Computed properties of Hf2ZrTiSe8 (P-42m)

This crystal was modelled from Hf2ZrTiO8 (P222; itself made from ZrO2 by substitution) by replacing O by Se.

Method
LDA: plane-wave DFT (VASP), gave the structure
HSE03: hybrid DFT (VASP), at the LDA geometry
MACE-MPA-0: machine-learned potential, relaxed for itself
TASK: meta-GGA DFT (GPAW), at the LDA geometry

Computing times, on virtual CPUs of a shared server
Method | k-points | One run
LDA (VASP) | 5×5×5 | not given
TASK (GPAW) | 5×5×5 | 6.8 min on 6 CPUs
HSE03 (VASP) | 3×3×3 | not given
MACE-MPA-0 | n/a | under 1 s on 1 CPU
One run is the wall time to compute the 12-atom cell from scratch, at fixed geometry with those k-points, plus any analysis of its bands, orbitals and charges, which differs between methods.

A machine-learned potential finds that this structure, once disturbed, distorts and gains at least 178 meV per atom.

Properties
Property | Method and value
Band gap (eV) | LDA gives 0.14, HSE03 gives 0.81, TASK gives 0.77
Formation energy (eV/atom) | LDA gives −1.016, MACE-MPA-0 gives −1.001
Volume per atom (Å³) | LDA gives 22.01, MACE-MPA-0 gives 23.55
Highest TO phonon at Γ (cm⁻¹) | LDA gives 262, MACE-MPA-0 gives 247

The LDA gap is so narrow that the bands may be crossed or inverted.

Stability
At 0 K, LDA finds it unstable, with imaginary vibration at the zone centre (down to 46i cm⁻¹).

Structure
The crystal is tetragonal (P-42m). Its primitive cell in extended XYZ format, in Å:
12
Lattice="0 0 -6.4697 0 6.3893 0 6.3893 0 0" pbc="T T T"
Se 1.764 1.43 -4.621
Se 5.034 1.839 -5.155
Se 4.625 1.43 -1.849
Se 1.355 1.839 -1.314
Se 1.764 4.959 -1.849
Se 5.034 4.55 -1.314
Se 4.625 4.959 -4.621
Se 1.355 4.55 -5.155
Ti 3.195 0 -3.235
Zr 0 3.195 -3.235
Hf 0 0 0
Hf 3.195 3.195 0

Hf has 8 Se at 2.64 to 2.93 Å; Zr has 8 Se at 2.71 to 2.85 Å; Ti has 8 Se at 2.45 to 3.23 Å.